Relaxed structures: BiRuFe2O6

Biaxial strain was applied to BiRuFe2O6 in the (0001) plane. Positive strain is tensile. Indices refer to the conventional cell of the ordered crystal (R3). The atoms and the rest of the lattice relaxed, so that the only stress is the imposed one.

BiRuFe2O6 (R3), +1% biaxial strain in the (0001) plane, spin-polarized, relaxed in PBEsol (VASP) (doubtful):
{"group": "R3", "cell": {"a": 5.337, "c": 13.798}, "sites": [["Bi", "3a", 0, 0, 0.4953], ["Fe", "3a", 0, 0, 0.2294], ["Fe", "3a", 0, 0, 0.714], ["O", "9b", 0.0173, 0.3375, 0.2869], ["O", "9b", 0.0894, 0.728, 0.7791], ["Ru", "3a", 0, 0, 0.0171]]}

BiRuFe2O6 (R3), +3% biaxial strain in the (0001) plane, other dimensions held, spin-polarized, relaxed in PBEsol (VASP) (doubtful):
{"group": "R3", "cell": {"a": 5.443, "c": 14.007}, "sites": [["Bi", "3a", 0, 0, 0.4986], ["Fe", "3a", 0, 0, 0.2313], ["Fe", "3a", 0, 0, 0.7159], ["O", "9b", 0.0177, 0.3409, 0.2869], ["O", "9b", 0.085, 0.7255, 0.7761], ["Ru", "3a", 0, 0, 0.0192]]}
